Relaxed structures: HfTiN2

Films of HfTiN2 with (100) faces were cut to different thicknesses. Each has the bulk's composition, and bare surfaces. Indices refer to the conventional cell of the ordered crystal (P4/nmm). On the cubic axes of the simpler crystal in which Ti and Hf aren't told apart, (100) is of the type {110}. The in-plane lattice was held at the bulk's, and all atoms relaxed.

The (100) surface of HfTiN2 (P4/nmm), 4.7 Å film, relaxed in PBE (VASP):
12
Lattice="3.1272 0 0 0 8.8237 0 0 0 16.1272" pbc="T T F"
Hf 1.564 3.28 6.528
N 1.564 1.044 6.586
N 1.564 5.413 6.553
Ti 1.564 7.894 6.746
Ti 0 1.062 8.064
N 0 3.252 8.064
Hf 0 5.573 8.064
N 0 7.774 8.064
Ti 1.564 7.894 9.381
N 1.564 1.044 9.541
Hf 1.564 3.28 9.599
N 1.564 5.413 9.574

The (100) surface of HfTiN2 (P4/nmm), 6.3 Å film, relaxed in PBE (VASP):
16
Lattice="3.1272 0 0 0 8.8237 0 0 0 17.6908" pbc="T T F"
Hf 1.564 3.214 6.548
N 1.564 5.431 6.532
N 1.564 1.045 6.633
Ti 1.564 7.882 6.753
Hf 0 5.572 7.924
N 0 3.269 8.026
N 0 7.759 8.012
Ti 0 1.047 8.092
Ti 1.564 7.777 9.599
N 1.564 1.065 9.679
N 1.564 5.554 9.664
Hf 1.564 3.252 9.767
Ti 0 0.941 10.938
Hf 0 5.609 11.142
N 0 7.779 11.058
N 0 3.392 11.159

The (100) surface of HfTiN2 (P4/nmm), 7.8 Å film, relaxed in PBE (VASP):
20
Lattice="3.1272 0 0 0 8.8237 0 0 0 19.2543" pbc="T T F"
Hf 1.564 3.247 6.518
N 1.564 1.055 6.632
N 1.564 5.48 6.557
Ti 1.564 7.855 6.809
Hf 0 5.586 7.948
Ti 0 1.037 7.994
N 0 3.27 8.006
N 0 7.764 8.083
N 1.564 1.084 9.627
Hf 1.564 3.223 9.627
N 1.564 5.489 9.627
Ti 1.564 7.836 9.627
N 0 3.27 11.248
N 0 7.764 11.171
Ti 0 1.037 11.26
Hf 0 5.586 11.306
Ti 1.564 7.855 12.446
N 1.564 1.055 12.622
Hf 1.564 3.247 12.737
N 1.564 5.48 12.698

The (100) surface of HfTiN2 (P4/nmm), 9.4 Å film, relaxed in PBE (VASP):
24
Lattice="3.1272 0 0 0 8.8237 0 0 0 20.8179" pbc="T T F"
Hf 1.564 3.224 6.503
N 1.564 5.462 6.54
N 1.564 1.051 6.64
Ti 1.564 7.875 6.79
Hf 0 5.58 7.921
Ti 0 1.027 8.048
N 0 3.266 8.032
N 0 7.758 8.085
Hf 1.564 3.212 9.614
N 1.564 5.515 9.621
Ti 1.564 7.826 9.572
N 1.564 1.074 9.66
Ti 0 0.998 11.246
N 0 3.309 11.197
Hf 0 5.611 11.204
N 0 7.75 11.158
N 1.564 1.066 12.733
N 1.564 5.558 12.786
Ti 1.564 7.797 12.77
Hf 1.564 3.243 12.897
Ti 0 0.948 14.028
N 0 7.772 14.178
N 0 3.362 14.278
Hf 0 5.599 14.315
